Crystal record: MgMoRh2 (P4/mmm)

MgMoRh2 was derived from MgMoIr2 (P4/mmm) by replacing Ir by Rh.

Our DFT code relaxed the cell in PBEsol, with our DFT code's soft PAW datasets, plane waves to 420 eV, Gaussian smearing of 0.1 eV. A copy was also relaxed with the machine-learned potential PET-OMat-S.

Computing times, on virtual CPUs of a shared AMD EPYC server
Method | k-points | One run
PBEsol (our DFT code) | 13×13×5 | 14 s on 1 CPU
r2SCAN (our DFT code) | 13×13×5 | 21 s on 1 CPU
v2-sregTM (VASP) | 13×13×5 | not given
HISS (our DFT code) | 11×11×4 | 52 s on 2 CPUs
HSE06 (our DFT code) | 11×11×4 | 37 s on 2 CPUs
PET-OMat-S | n/a | under 1 s on 1 CPU
PBEsol+DMFT (w2dynamics) | 20×20×8 | not given
One run is the wall time to compute the 4-atom cell from scratch, at fixed geometry with those k-points, plus any analysis of its bands, orbitals and charges, which differs between methods. DMFT's k-points and times are for primitive cells, which can have fewer atoms, and one run covers its bands and all the iterations of its loop.

The plasma energy is the unscreened one, from the bands' slopes on the Fermi surface, which was sampled on a fine grid of its own, and not on the k-mesh. It is not the plasmon's energy, which is shifted by transitions between bands. Among metals that have been measured, Drude fits to optical data mostly come within 10% of such values for simple and noble metals. They are up to about 40% lower for transition metals and their compounds, and lower still for strongly correlated ones. The mean over directions is a root mean square. The product ρλ of resistivity and mean free path follows from the Fermi surface alone, which was sampled on a fine grid of its own, and not on the k-mesh. It assumes one mean free path λ for all electrons, and gives neither ρ nor λ by itself. The smaller it is, the less resistivity a thin film's or wire's surfaces add. As a guide to real films it is rough: among metals that have been measured, fits to resistivity against thickness match it for some, and are larger for most, at times tenfold. The mean over directions is a harmonic one.

data_MgMoRh2
_symmetry_space_group_name_H-M 'P4/mmm'
_symmetry_Int_Tables_number 123
_cell_length_a 2.843
_cell_length_b 2.843
_cell_length_c 7.184
_cell_angle_alpha 90
_cell_angle_beta 90
_cell_angle_gamma 90
loop_
_atom_site_label
_atom_site_fract_x
_atom_site_fract_y
_atom_site_fract_z
Mg1 0 0 0
Mo1 0 0 0.5
Rh1 0.5 0.5 0.256

Property | PBEsol | PET-OMat-S
Formation energy (eV/atom) | −0.308 | −0.334
Volume per atom (Å³) | 14.51 | 14.98
Drude plasma energy (mean over directions), in eV | 6.36 | n/a
Resistivity times mean free path, ρλ (mean over directions), in 10⁻¹⁶ Ω m² | 7.34 | n/a

It has no band gap in PBEsol, and the states at the Fermi level are mainly Rh d and Mo d. It has none in HISS or HSE06 either. Local-orbital optB88-vdW in the program CP2K has no result, as it failed a test of convergence. Dynamical mean-field theory (PBEsol+DMFT in w2dynamics; U = 3.2 eV and J = 0.53 eV on Mo d; U = 4.5 eV and J = 0.67 eV on Rh d) describes the paramagnet at 600 K. Such results depend on U and J. The paramagnet is a Fermi liquid. It has a mass enhancement of 1.1 and no large unscreened d moment.

At 0 K, PBEsol finds an imaginary vibration in a supercell of 576 atoms, which may only come from too few k-points, though PBEsol in the program GPAW finds no imaginary vibration at the zone centre.